Relaxed structures from a DFT study of Bi on Zr's site in ZrO2 (Pca21)

They can include metastable forms and reference structures, such as a clean host or a free molecule. Learned potentials proposed many of the starting structures, and made any amorphous part.

A periodic cell (BiO64Zr31, charge +1), relaxed in r2SCAN:
96
Lattice="10.5722 0 0 5.2861 -10.1442 0 5.2861 0 -10.1948" pbc="T T T"
Bi 10.76 -8.953 -10.161
Zr 18.624 -6.253 -10.181
Zr 13.397 -6.225 -10.188
O 14.657 -9.959 -8.912
O 19.935 -9.96 -8.923
O 11.987 -5.263 -8.918
O 17.274 -5.254 -8.911
O 9.341 -4.872 -8.915
O 14.633 -4.876 -8.921
O 6.719 -0.179 -8.916
O 12.012 -0.178 -8.912
O 16.57 -7.941 -8.379
O 8.641 -7.262 -8.37
O 13.923 -7.255 -8.367
O 5.994 -2.885 -8.37
O 11.282 -2.879 -8.385
O 8.633 -2.174 -8.364
O 13.923 -2.17 -8.365
O 11.281 -7.953 -8.327
Zr 13.101 -8.956 -7.621
Zr 18.326 -8.943 -7.631
Zr 10.393 -6.224 -7.635
Zr 15.694 -6.249 -7.645
Zr 7.766 -3.883 -7.647
Zr 13.046 -3.88 -7.647
Zr 5.136 -1.214 -7.618
Zr 10.426 -1.187 -7.639
O 9.146 -9.959 -6.379
O 14.44 -9.958 -6.359
O 6.507 -5.26 -6.368
O 11.787 -5.251 -6.368
O 9.147 -4.879 -6.367
O 14.431 -4.881 -6.37
O 6.514 -0.19 -6.372
O 11.785 -0.179 -6.36
O 7.215 -7.955 -5.811
O 12.509 -7.954 -5.826
O 9.859 -7.256 -5.822
O 15.151 -7.263 -5.823
O 7.214 -2.88 -5.828
O 12.503 -2.874 -5.831
O 4.579 -2.188 -5.816
O 9.864 -2.192 -5.817
Zr 10.734 -8.958 -5.113
Zr 16.013 -8.959 -5.088
Zr 8.095 -6.256 -5.101
Zr 13.374 -6.252 -5.103
Zr 5.448 -3.893 -5.104
Zr 10.736 -3.886 -5.093
Zr 8.09 -1.188 -5.1
Zr 13.373 -1.182 -5.103
O 9.353 -9.953 -3.828
O 14.638 -9.964 -3.817
O 6.703 -5.269 -3.823
O 12.003 -5.262 -3.816
O 9.351 -4.886 -3.818
O 14.641 -4.884 -3.824
O 6.705 -0.191 -3.825
O 11.998 -0.198 -3.812
O 5.996 -7.968 -3.251
O 11.281 -7.954 -3.283
O 8.634 -7.26 -3.271
O 13.938 -7.269 -3.28
O 5.998 -2.891 -3.277
O 11.283 -2.891 -3.268
O 3.35 -2.192 -3.274
O 8.634 -2.194 -3.272
Zr 7.788 -8.971 -2.576
Zr 13.044 -8.957 -2.566
Zr 10.413 -6.256 -2.556
Zr 5.137 -6.248 -2.584
Zr 7.766 -3.898 -2.557
Zr 5.125 -1.188 -2.565
Zr 10.398 -1.202 -2.57
Zr 13.059 -3.892 -2.549
O 9.149 -9.97 -1.275
O 14.421 -9.957 -1.274
O 6.514 -5.274 -1.279
O 11.784 -5.261 -1.266
O 3.865 -4.927 -1.273
O 9.154 -4.878 -1.27
O 1.217 -0.194 -1.277
O 6.501 -0.198 -1.272
O 7.242 -7.971 -0.707
O 12.508 -7.954 -0.732
O 9.847 -7.272 -0.733
O 4.592 -7.226 -0.689
O 1.941 -2.888 -0.72
O 7.222 -2.9 -0.726
O 4.581 -2.211 -0.734
O 9.863 -2.182 -0.726
Zr 10.739 -8.965 -0.007
Zr 5.448 -3.91 -0.011
Zr 10.732 -3.878 -0.012
Zr 2.841 -1.209 -0.006
Zr 8.072 -1.203 -0.012

A periodic cell (BiO64Zr31, charge -1), relaxed in r2SCAN:
96
Lattice="10.5722 0 0 5.2861 -10.1442 0 5.2861 0 -10.1948" pbc="T T T"
Bi 10.697 -8.889 -10.156
Zr 13.336 -1.203 -10.187
O 14.632 -9.954 -8.918
O 11.971 -5.278 -8.929
O 17.261 -5.265 -8.909
O 9.319 -4.87 -8.928
O 14.63 -4.891 -8.921
O 11.946 -0.204 -8.924
O 19.798 -10.053 -8.829
O 6.752 -0.259 -8.835
O 16.567 -7.959 -8.357
O 8.659 -7.289 -8.405
O 13.931 -7.273 -8.381
O 11.271 -2.899 -8.371
O 13.918 -2.254 -8.365
O 8.641 -2.202 -8.355
O 5.972 -2.904 -8.341
O 11.322 -7.932 -8.152
Zr 18.321 -8.977 -7.659
Zr 15.686 -6.258 -7.657
Zr 7.749 -3.884 -7.657
Zr 13.036 -3.912 -7.651
Zr 10.395 -1.193 -7.665
Zr 13.066 -8.972 -7.618
Zr 10.375 -6.229 -7.635
Zr 5.111 -1.195 -7.63
O 14.44 -9.97 -6.363
O 6.497 -5.268 -6.369
O 11.779 -5.268 -6.359
O 9.133 -4.878 -6.37
O 14.428 -4.889 -6.378
O 11.786 -0.195 -6.386
O 9.142 -9.944 -6.335
O 6.493 -0.2 -6.332
O 7.221 -7.958 -5.817
O 15.147 -7.258 -5.826
O 9.86 -7.241 -5.797
O 7.213 -2.886 -5.819
O 12.502 -2.892 -5.809
O 4.566 -2.189 -5.807
O 9.861 -2.192 -5.82
O 12.54 -7.991 -5.736
Zr 10.727 -8.954 -5.1
Zr 16.018 -8.964 -5.109
Zr 8.085 -6.261 -5.097
Zr 13.369 -6.255 -5.095
Zr 5.443 -3.89 -5.113
Zr 10.723 -3.884 -5.096
Zr 8.086 -1.187 -5.095
Zr 13.366 -1.18 -5.099
O 11.979 -0.172 -3.863
O 9.351 -9.959 -3.815
O 14.635 -9.947 -3.833
O 11.985 -5.257 -3.818
O 6.707 -5.244 -3.835
O 9.344 -4.882 -3.825
O 14.622 -4.866 -3.841
O 6.702 -0.196 -3.807
O 11.255 -7.961 -3.253
O 5.981 -7.948 -3.271
O 8.64 -7.259 -3.284
O 13.909 -7.247 -3.274
O 5.977 -2.88 -3.278
O 11.257 -2.881 -3.266
O 3.331 -2.169 -3.257
O 8.631 -2.203 -3.295
Zr 7.767 -8.977 -2.569
Zr 13.034 -8.959 -2.562
Zr 10.402 -6.251 -2.559
Zr 5.112 -6.225 -2.58
Zr 7.756 -3.885 -2.565
Zr 13.033 -3.867 -2.555
Zr 5.122 -1.174 -2.545
Zr 10.397 -1.17 -2.544
O 1.332 -0.311 -1.354
O 14.313 -10.075 -1.346
O 9.168 -9.921 -1.27
O 11.787 -5.254 -1.279
O 6.505 -5.234 -1.292
O 9.147 -4.863 -1.284
O 3.85 -4.779 -1.294
O 6.464 -0.176 -1.264
O 7.329 -7.898 -0.799
O 4.531 -7.045 -0.777
O 12.528 -7.965 -0.71
O 9.91 -7.215 -0.71
O 1.936 -2.912 -0.678
O 7.201 -2.888 -0.738
O 4.582 -2.162 -0.706
O 9.863 -2.189 -0.706
Zr 10.72 -8.95 -0.007
Zr 8.105 -6.229 -0.014
Zr 13.355 -6.215 -0.03
Zr 5.426 -3.892 -0.018
Zr 10.726 -3.879 0.001
Zr 2.801 -1.17 -0.016

A periodic cell (BiO64Zr31, atomic moments summing to 0.9 μB), relaxed in r2SCAN:
96
Lattice="10.5722 0 0 5.2861 -10.1442 0 5.2861 0 -10.1948" pbc="T T T"
Bi 10.735 -8.915 -10.159
O 14.648 -9.953 -8.918
O 19.869 -10.004 -8.881
O 11.984 -5.269 -8.926
O 17.272 -5.257 -8.91
O 9.334 -4.868 -8.922
O 14.636 -4.881 -8.922
O 6.739 -0.215 -8.879
O 11.984 -0.191 -8.921
O 16.573 -7.949 -8.37
O 8.654 -7.272 -8.387
O 13.931 -7.261 -8.374
O 5.987 -2.892 -8.359
O 11.281 -2.888 -8.382
O 8.64 -2.185 -8.363
O 13.923 -2.206 -8.366
O 11.305 -7.943 -8.237
Zr 18.328 -8.958 -7.65
Zr 15.696 -6.252 -7.652
Zr 7.763 -3.88 -7.654
Zr 13.046 -3.893 -7.651
Zr 10.415 -1.189 -7.658
Zr 13.086 -8.961 -7.624
Zr 10.389 -6.226 -7.637
Zr 5.129 -1.202 -7.628
O 14.445 -9.962 -6.365
O 9.147 -9.95 -6.36
O 6.506 -5.261 -6.37
O 11.787 -5.258 -6.366
O 9.145 -4.877 -6.369
O 14.433 -4.883 -6.375
O 6.508 -0.193 -6.354
O 11.79 -0.186 -6.376
O 7.223 -7.956 -5.815
O 12.532 -7.974 -5.779
O 15.154 -7.257 -5.823
O 9.866 -7.246 -5.81
O 7.218 -2.88 -5.826
O 12.506 -2.881 -5.824
O 4.577 -2.186 -5.815
O 9.866 -2.191 -5.824
Zr 10.733 -8.955 -5.11
Zr 16.02 -8.959 -5.102
Zr 8.094 -6.259 -5.102
Zr 13.376 -6.252 -5.1
Zr 5.45 -3.889 -5.111
Zr 10.734 -3.882 -5.095
Zr 8.092 -1.186 -5.101
Zr 13.374 -1.181 -5.105
O 9.355 -9.954 -3.823
O 14.64 -9.953 -3.831
O 6.708 -5.257 -3.832
O 11.998 -5.258 -3.818
O 9.351 -4.883 -3.824
O 14.635 -4.874 -3.834
O 6.706 -0.193 -3.819
O 11.993 -0.181 -3.841
O 5.99 -7.959 -3.257
O 11.271 -7.958 -3.27
O 8.639 -7.257 -3.277
O 13.928 -7.256 -3.273
O 5.99 -2.886 -3.279
O 11.273 -2.883 -3.268
O 3.343 -2.178 -3.268
O 8.637 -2.199 -3.289
Zr 7.783 -8.971 -2.573
Zr 13.044 -8.961 -2.567
Zr 10.41 -6.254 -2.559
Zr 5.131 -6.234 -2.585
Zr 7.764 -3.89 -2.563
Zr 13.05 -3.876 -2.554
Zr 5.128 -1.181 -2.558
Zr 10.4 -1.181 -2.556
O 14.362 -10.023 -1.318
O 9.164 -9.945 -1.275
O 6.515 -5.253 -1.288
O 11.79 -5.258 -1.274
O 3.861 -4.854 -1.286
O 9.156 -4.869 -1.279
O 1.284 -0.254 -1.315
O 6.483 -0.185 -1.271
O 12.53 -7.961 -0.722
O 7.296 -7.937 -0.749
O 9.887 -7.241 -0.722
O 4.573 -7.113 -0.725
O 1.945 -2.902 -0.701
O 7.216 -2.892 -0.735
O 4.584 -2.186 -0.724
O 9.868 -2.187 -0.718
Zr 10.735 -8.956 -0.009
Zr 8.112 -6.226 -0.008
Zr 13.346 -6.234 -0.007
Zr 5.442 -3.9 -0.019
Zr 10.734 -3.878 -0.007
Zr 2.823 -1.187 -0.014
Zr 8.065 -1.2 -0.009

A periodic cell (BiO128Zr63, charge +1), relaxed in r2SCAN:
192
Lattice="0 10.1442 10.1948 0 10.1442 -10.1948 -10.5722 10.1442 0" pbc="T T T"
O -1.212 10.321 -8.918
O -3.87 15.033 -8.906
O -6.505 15.404 -8.914
O -9.137 20.107 -8.911
O -1.932 13.027 -8.366
O -7.223 18.103 -8.368
Zr -0.148 8.923 -7.612
Zr -2.821 11.344 -7.63
Zr -5.456 14.034 -7.642
Zr -8.087 16.389 -7.648
O -1.43 10.325 -6.374
O -4.072 15.03 -6.362
O -6.713 15.403 -6.364
O -9.344 20.097 -6.366
O -0.709 7.951 -5.813
O -3.359 12.336 -5.817
O -5.997 13.024 -5.819
O -0.715 13.028 -5.816
O -8.642 17.406 -5.827
O -3.357 17.408 -5.82
O -5.995 18.094 -5.821
O -8.633 22.479 -5.822
Zr -2.489 8.963 -5.095
Zr -5.129 11.326 -5.097
Zr -7.764 14.029 -5.106
Zr -2.485 14.033 -5.091
Zr -10.407 16.394 -5.101
Zr -5.128 16.398 -5.094
Zr -7.765 19.096 -5.09
Zr -10.411 21.472 -5.101
O -1.215 5.263 -3.821
O -3.862 9.956 -3.815
O -6.505 10.327 -3.82
O -1.217 10.33 -3.823
O -9.15 15.022 -3.822
O -3.863 15.024 -3.814
O -6.506 15.397 -3.814
O -1.218 15.4 -3.816
O -9.146 20.099 -3.819
O -3.861 20.1 -3.819
O -6.502 20.473 -3.815
O -9.145 25.171 -3.817
O -1.935 7.952 -3.272
O -4.581 12.33 -3.269
O -7.222 13.024 -3.272
O -1.938 13.024 -3.269
O -9.86 17.402 -3.274
O -4.579 17.402 -3.269
O -7.219 18.096 -3.27
O -1.94 18.094 -3.272
O -9.864 22.476 -3.278
O -7.218 23.167 -3.272
Zr -0.144 3.9 -2.584
Zr -5.439 8.955 -2.557
Zr -0.161 8.959 -2.553
Zr -8.072 11.316 -2.579
Zr -8.09 16.402 -2.551
Zr -2.809 16.388 -2.555
Zr -2.8 6.255 -2.544
Zr -2.803 11.326 -2.547
Zr -5.445 14.029 -2.55
Zr -0.161 14.025 -2.549
Zr -5.448 19.104 -2.549
Zr -8.092 21.468 -2.55
O -1.422 5.217 -1.269
O -4.069 9.952 -1.268
O -6.712 10.318 -1.273
O -1.426 10.324 -1.27
O -9.344 15.024 -1.274
O -4.071 15.024 -1.265
O -6.704 15.41 -1.267
O -1.428 15.401 -1.269
O -9.357 20.097 -1.268
O -4.069 20.099 -1.269
O -6.713 20.474 -1.267
O -9.357 25.174 -1.27
O -0.696 2.92 -0.691
O -3.345 7.251 -0.717
O -5.985 7.948 -0.726
O -0.713 7.94 -0.73
O -8.612 12.321 -0.709
O -3.357 12.334 -0.722
O -6.013 13.018 -0.725
O -0.711 13.023 -0.723
O -8.636 17.4 -0.721
O -3.355 17.395 -0.728
O -5.993 18.099 -0.72
O -0.713 18.097 -0.727
O -8.64 22.477 -0.727
O -3.344 22.478 -0.723
O -5.993 23.169 -0.721
O -8.638 27.552 -0.728
Zr -2.517 3.893 0.018
Zr -5.124 6.249 -0.003
Zr -7.732 8.933 -0.002
Zr -2.48 8.958 -0.001
Bi -10.385 11.336 0.037
Zr -5.118 11.325 -0.002
Zr -2.479 14.03 0
Zr -7.751 14.067 0.011
Zr -10.411 16.396 -0.005
Zr -5.124 16.401 -0.001
Zr -7.768 19.104 -0.001
Zr -2.502 19.082 -0.01
Zr -10.41 21.47 -0.002
Zr -5.126 21.469 -0.003
Zr -7.771 24.17 -0.002
Zr -10.414 26.538 -0.009
O -1.23 5.272 1.284
O -3.856 9.957 1.28
O -6.491 10.328 1.287
O -1.214 10.329 1.278
O -9.154 15.026 1.282
O -3.86 15.031 1.282
O -6.505 15.401 1.28
O -1.219 15.411 1.28
O -9.143 20.1 1.282
O -3.849 20.109 1.284
O -6.497 20.474 1.282
O -9.147 25.173 1.277
O -4.58 7.261 1.824
O -1.937 7.96 1.832
O -4.578 12.336 1.825
O -7.221 13.031 1.833
O -1.935 13.029 1.828
O -9.867 17.403 1.824
O -4.572 17.411 1.819
O -7.22 18.098 1.829
O -1.935 18.117 1.832
O -9.864 22.477 1.827
O -4.579 22.485 1.823
O -7.224 23.171 1.83
O -9.862 27.542 1.826
O -9.861 12.34 1.875
Zr -0.16 8.961 2.547
Zr -2.801 11.328 2.543
Zr -0.161 14.031 2.542
Zr -2.807 16.4 2.548
Zr -5.447 19.104 2.549
Zr -8.092 21.47 2.548
Zr -0.182 3.924 2.563
Zr -2.81 6.269 2.553
Zr -5.433 8.956 2.553
Zr -8.043 11.332 2.579
Zr -5.439 14.034 2.554
Zr -8.093 16.407 2.552
O -1.43 5.262 3.833
O -4.066 9.96 3.83
O -6.7 10.324 3.84
O -1.425 10.334 3.828
O -9.359 15.032 3.833
O -4.066 15.033 3.831
O -6.713 15.403 3.83
O -1.424 15.403 3.828
O -9.358 20.1 3.833
O -4.076 20.104 3.832
O -6.715 20.473 3.829
O -9.352 25.17 3.826
O -0.71 7.955 4.379
O -3.35 12.334 4.375
O -5.996 13.021 4.371
O -0.704 13.03 4.38
O -8.64 17.403 4.373
O -3.351 17.41 4.371
O -5.994 18.095 4.375
O -8.638 22.471 4.386
Zr -2.485 8.963 5.09
Zr -5.12 11.328 5.102
Zr -7.764 14.037 5.102
Zr -2.482 14.032 5.093
Zr -10.413 16.4 5.099
Zr -5.121 16.4 5.098
Zr -7.766 19.096 5.088
Zr -10.414 21.47 5.094
O -1.22 10.326 6.375
O -3.854 15.028 6.383
O -6.5 15.402 6.377
O -9.144 20.087 6.382
O -4.575 12.337 6.924
O -1.923 13.025 6.924
O -9.863 17.397 6.923
O -4.571 17.401 6.925
O -7.216 18.094 6.922
O -9.861 22.466 6.942
Zr -0.178 8.937 7.623
Zr -2.811 11.334 7.634
Zr -5.451 14.032 7.645
Zr -8.085 16.392 7.641
O -1.439 10.326 8.922
O -4.074 15.027 8.93
O -6.714 15.4 8.929
O -9.357 20.094 8.917

A periodic cell (BiO128Zr63, charge -1), relaxed in r2SCAN:
192
Lattice="0 10.1442 10.1948 0 10.1442 -10.1948 -10.5722 10.1442 0" pbc="T T T"
O -3.874 15.041 -8.908
O -6.503 15.4 -8.922
O -1.334 10.237 -8.829
O -9.092 20.038 -8.837
O -1.906 13.003 -8.406
O -7.195 18.073 -8.365
Zr -2.811 11.314 -7.654
Zr -5.447 14.034 -7.656
Zr -8.09 16.4 -7.656
Zr -0.164 8.947 -7.63
O -4.071 15.03 -6.367
O -6.709 15.403 -6.371
O -1.424 10.344 -6.331
O -9.359 20.094 -6.331
O -0.714 7.954 -5.807
O -3.349 12.336 -5.818
O -5.989 13.026 -5.834
O -0.707 13.051 -5.787
O -8.634 17.405 -5.819
O -3.358 17.411 -5.826
O -5.997 18.099 -5.812
O -8.598 22.449 -5.734
Zr -2.481 8.967 -5.095
Zr -5.122 11.332 -5.107
Zr -7.761 14.031 -5.106
Zr -2.484 14.03 -5.093
Zr -10.404 16.397 -5.112
Zr -5.126 16.404 -5.1
Zr -7.778 19.106 -5.09
Zr -10.408 21.481 -5.095
O -1.23 5.275 -3.842
O -3.86 9.964 -3.821
O -6.5 10.326 -3.828
O -1.212 10.339 -3.804
O -9.139 15.041 -3.834
O -3.862 15.032 -3.821
O -6.503 15.41 -3.821
O -1.215 15.399 -3.819
O -9.15 20.1 -3.801
O -3.865 20.093 -3.82
O -6.507 20.483 -3.815
O -9.145 25.181 -3.81
O -1.94 7.975 -3.26
O -4.571 12.335 -3.277
O -7.194 13.02 -3.304
O -1.943 13.035 -3.259
O -9.872 17.41 -3.279
O -4.583 17.408 -3.269
O -7.23 18.108 -3.266
O -1.925 18.071 -3.31
O -7.227 23.188 -3.25
O -9.875 22.477 -3.247
Zr -0.172 3.916 -2.578
Zr -2.818 6.276 -2.569
Zr -5.444 8.973 -2.552
Zr -8.083 11.315 -2.569
Zr -5.442 14.032 -2.554
Zr -8.097 16.403 -2.556
Zr -2.802 16.398 -2.562
Zr -8.097 21.478 -2.551
Zr -0.156 8.968 -2.544
Zr -2.797 11.329 -2.549
Zr -0.162 14.037 -2.546
Zr -5.456 19.108 -2.548
O -1.44 5.374 -1.29
O -4.056 9.96 -1.274
O -1.422 10.342 -1.266
O -6.665 10.362 -1.272
O -4.059 15.029 -1.276
O -9.351 15.064 -1.291
O -6.702 15.421 -1.279
O -1.426 15.407 -1.273
O -9.359 20.112 -1.267
O -4.121 20.114 -1.266
O -1.541 20.356 -1.342
O -6.732 20.479 -1.269
O -9.356 25.166 -1.268
O -0.751 3.098 -0.778
O -8.531 12.393 -0.802
O -3.368 7.281 -0.728
O -5.997 7.959 -0.739
O -0.697 7.988 -0.701
O -3.336 12.327 -0.718
O -0.704 13.033 -0.718
O -5.942 13.066 -0.709
O -8.645 17.419 -0.73
O -3.361 17.396 -0.738
O -6 18.1 -0.716
O -0.697 18.088 -0.712
O -8.634 22.478 -0.713
O -3.342 22.478 -0.725
O -5.99 23.179 -0.726
O -8.611 27.502 -0.674
Zr -2.494 3.928 -0.027
Zr -5.132 6.268 -0.004
Zr -7.76 8.969 -0.013
Zr -2.481 8.968 -0.006
Zr -5.121 11.338 -0.006
Bi -10.44 11.393 0.031
Zr -2.478 14.033 -0.008
Zr -7.749 14.056 -0.014
Zr -10.422 16.404 -0.017
Zr -5.125 16.397 -0.011
Zr -7.777 19.109 -0.007
Zr -2.507 19.084 0.01
Zr -10.414 21.476 -0.005
Zr -5.136 21.477 -0.003
Zr -7.768 24.18 -0.006
Zr -10.408 26.544 0.007
O -1.242 5.281 1.274
O -3.858 9.96 1.277
O -6.489 10.327 1.28
O -1.218 10.338 1.278
O -9.16 15.023 1.271
O -3.868 15.02 1.272
O -6.508 15.417 1.282
O -1.216 15.38 1.272
O -9.153 20.1 1.273
O -3.906 20.086 1.276
O -6.52 20.482 1.277
O -9.142 25.158 1.282
O -4.573 7.268 1.819
O -1.943 7.965 1.829
O -4.575 12.331 1.837
O -7.209 13.02 1.811
O -1.938 13.023 1.827
O -9.869 17.401 1.826
O -4.582 17.404 1.819
O -1.925 18.029 1.82
O -7.232 18.102 1.828
O -9.866 22.473 1.826
O -4.57 22.48 1.823
O -7.217 23.169 1.82
O -9.873 27.524 1.853
O -9.819 12.36 2.027
Zr -2.811 6.266 2.543
Zr -5.449 8.958 2.543
Zr -0.164 8.961 2.534
Zr -2.804 11.325 2.542
Zr -5.457 14.028 2.539
Zr -0.16 14.029 2.542
Zr -8.101 16.4 2.543
Zr -2.809 16.381 2.545
Zr -5.459 19.103 2.538
Zr -8.095 21.472 2.539
Zr -0.186 3.919 2.568
Zr -8.073 11.322 2.581
O -1.435 5.267 3.832
O -4.068 9.956 3.827
O -6.702 10.32 3.84
O -1.424 10.329 3.82
O -9.355 15.033 3.838
O -4.078 15.021 3.828
O -6.719 15.402 3.826
O -1.426 15.399 3.818
O -9.357 20.104 3.806
O -4.071 20.098 3.825
O -6.714 20.478 3.824
O -9.356 25.169 3.824
O -0.705 7.954 4.363
O -3.352 12.327 4.377
O -5.995 13.024 4.371
O -0.71 13.031 4.371
O -8.641 17.407 4.374
O -3.35 17.402 4.38
O -5.998 18.096 4.367
O -8.636 22.481 4.366
Zr -2.475 8.96 5.092
Zr -5.126 11.325 5.093
Zr -7.769 14.036 5.109
Zr -2.486 14.029 5.089
Zr -10.413 16.409 5.107
Zr -5.13 16.401 5.087
Zr -7.773 19.107 5.087
Zr -10.411 21.471 5.087
O -9.156 20.119 6.329
O -1.215 10.334 6.36
O -3.869 15.03 6.372
O -6.505 15.412 6.375
O -4.594 12.335 6.918
O -1.945 13.027 6.903
O -9.863 17.404 6.932
O -4.589 17.418 6.909
O -7.228 18.107 6.921
O -9.867 22.485 6.924
Zr -2.819 11.323 7.633
Zr -5.452 14.039 7.639
Zr -0.163 8.966 7.652
Zr -8.09 16.412 7.66
O -9.224 19.971 8.844
O -4.072 15.042 8.921
O -6.705 15.404 8.923

A periodic cell (BiO128Zr63, atomic moments summing to 0.9 μB), relaxed in r2SCAN:
192
Lattice="0 10.1442 10.1948 0 10.1442 -10.1948 -10.5722 10.1442 0" pbc="T T T"
O -1.276 10.277 -8.871
O -3.869 15.038 -8.905
O -6.504 15.402 -8.916
O -9.112 20.071 -8.869
O -1.921 13.017 -8.384
O -7.211 18.089 -8.368
Zr -8.088 16.395 -7.651
Zr -0.153 8.937 -7.622
Zr -2.815 11.33 -7.644
Zr -5.45 14.035 -7.648
O -1.427 10.334 -6.354
O -4.073 15.032 -6.363
O -6.712 15.402 -6.367
O -9.352 20.097 -6.346
O -0.708 7.953 -5.812
O -3.354 12.336 -5.82
O -5.994 13.026 -5.825
O -0.711 13.04 -5.801
O -8.639 17.406 -5.824
O -3.357 17.411 -5.822
O -5.999 18.096 -5.818
O -8.613 22.465 -5.78
Zr -2.482 8.965 -5.096
Zr -5.125 11.331 -5.101
Zr -7.763 14.031 -5.103
Zr -2.485 14.031 -5.093
Zr -10.406 16.397 -5.108
Zr -5.128 16.403 -5.097
Zr -7.773 19.102 -5.09
Zr -10.409 21.478 -5.097
O -1.22 5.269 -3.831
O -3.859 9.961 -3.818
O -6.501 10.327 -3.823
O -1.213 10.335 -3.813
O -9.146 15.033 -3.827
O -3.863 15.027 -3.817
O -6.505 15.404 -3.817
O -1.216 15.399 -3.816
O -9.147 20.102 -3.808
O -3.863 20.096 -3.82
O -6.505 20.477 -3.814
O -9.144 25.176 -3.812
O -1.937 7.962 -3.268
O -4.576 12.333 -3.273
O -7.211 13.024 -3.284
O -1.94 13.029 -3.265
O -9.866 17.406 -3.277
O -4.581 17.404 -3.269
O -7.226 18.101 -3.268
O -1.932 18.081 -3.292
O -9.868 22.478 -3.264
O -7.222 23.177 -3.263
Zr -0.156 3.912 -2.584
Zr -2.808 6.265 -2.557
Zr -5.441 8.965 -2.554
Zr -8.075 11.315 -2.576
Zr -5.444 14.031 -2.552
Zr -8.094 16.403 -2.551
Zr -2.805 16.392 -2.558
Zr -0.159 8.963 -2.549
Zr -2.8 11.328 -2.548
Zr -0.162 14.032 -2.547
Zr -5.454 19.105 -2.549
Zr -8.093 21.474 -2.549
O -1.43 5.291 -1.279
O -4.062 9.956 -1.271
O -6.688 10.338 -1.275
O -1.424 10.332 -1.268
O -9.349 15.047 -1.282
O -4.067 15.025 -1.271
O -6.704 15.415 -1.272
O -1.428 15.402 -1.27
O -9.359 20.104 -1.265
O -4.099 20.106 -1.267
O -1.499 20.401 -1.317
O -6.723 20.476 -1.265
O -9.357 25.169 -1.268
O -8.558 12.358 -0.754
O -0.716 3.033 -0.728
O -3.356 7.265 -0.723
O -5.991 7.953 -0.731
O -0.707 7.959 -0.718
O -3.347 12.331 -0.722
O -5.978 13.043 -0.717
O -0.709 13.027 -0.721
O -8.641 17.409 -0.723
O -3.357 17.394 -0.734
O -5.998 18.099 -0.719
O -0.706 18.09 -0.719
O -8.638 22.478 -0.72
O -3.338 22.477 -0.72
O -5.991 23.173 -0.722
O -8.622 27.527 -0.7
Zr -2.509 3.911 -0.001
Zr -5.129 6.257 -0.001
Zr -7.748 8.954 -0.008
Zr -2.48 8.962 -0.004
Zr -5.12 11.331 -0.004
Bi -10.408 11.369 0.034
Zr -2.481 14.032 -0.003
Zr -7.75 14.065 0
Zr -10.415 16.4 -0.007
Zr -5.123 16.399 -0.007
Zr -7.773 19.106 -0.002
Zr -2.506 19.083 -0.002
Zr -10.412 21.473 -0.002
Zr -5.13 21.473 -0.001
Zr -7.768 24.175 -0.003
Zr -10.411 26.541 0
O -1.237 5.279 1.283
O -3.856 9.958 1.278
O -6.49 10.329 1.284
O -1.215 10.332 1.278
O -9.153 15.026 1.279
O -3.863 15.027 1.278
O -6.505 15.41 1.28
O -1.216 15.397 1.278
O -9.147 20.102 1.28
O -3.876 20.098 1.28
O -6.508 20.478 1.28
O -9.144 25.166 1.28
O -4.578 7.267 1.822
O -1.94 7.963 1.83
O -4.576 12.334 1.828
O -7.214 13.027 1.823
O -1.935 13.026 1.826
O -9.867 17.403 1.825
O -4.576 17.408 1.818
O -7.225 18.1 1.829
O -1.93 18.079 1.832
O -9.864 22.477 1.826
O -4.574 22.485 1.823
O -7.221 23.171 1.826
O -9.867 27.535 1.839
O -9.838 12.351 1.957
Zr -5.443 8.959 2.549
Zr -0.162 8.961 2.541
Zr -2.803 11.327 2.544
Zr -5.448 14.03 2.546
Zr -0.161 14.031 2.544
Zr -8.096 16.404 2.549
Zr -2.807 16.393 2.548
Zr -5.451 19.104 2.543
Zr -8.093 21.472 2.545
Zr -0.184 3.922 2.566
Zr -2.811 6.267 2.55
Zr -8.057 11.33 2.58
O -1.432 5.265 3.835
O -4.067 9.958 3.828
O -6.703 10.324 3.841
O -1.425 10.331 3.822
O -9.358 15.035 3.836
O -4.073 15.028 3.829
O -6.715 15.403 3.828
O -1.426 15.4 3.824
O -9.359 20.103 3.82
O -4.073 20.104 3.83
O -6.714 20.476 3.827
O -9.354 25.17 3.825
O -0.708 7.953 4.369
O -3.351 12.331 4.376
O -5.995 13.023 4.372
O -0.707 13.029 4.376
O -8.641 17.408 4.373
O -3.35 17.408 4.375
O -5.995 18.097 4.371
O -8.637 22.478 4.376
Zr -2.479 8.962 5.09
Zr -5.124 11.326 5.097
Zr -7.766 14.037 5.104
Zr -2.484 14.031 5.093
Zr -10.413 16.404 5.104
Zr -5.124 16.401 5.093
Zr -7.768 19.103 5.088
Zr -10.413 21.473 5.09
O -1.217 10.331 6.364
O -3.86 15.029 6.377
O -6.5 15.407 6.378
O -9.149 20.106 6.353
O -4.586 12.335 6.921
O -1.93 13.027 6.917
O -9.861 17.4 6.927
O -4.578 17.411 6.918
O -7.222 18.101 6.922
O -9.865 22.477 6.937
Zr -0.168 8.953 7.637
Zr -2.815 11.327 7.633
Zr -5.45 14.034 7.643
Zr -8.088 16.403 7.652
O -4.074 15.034 8.928
O -6.711 15.401 8.927
O -9.285 20.029 8.879
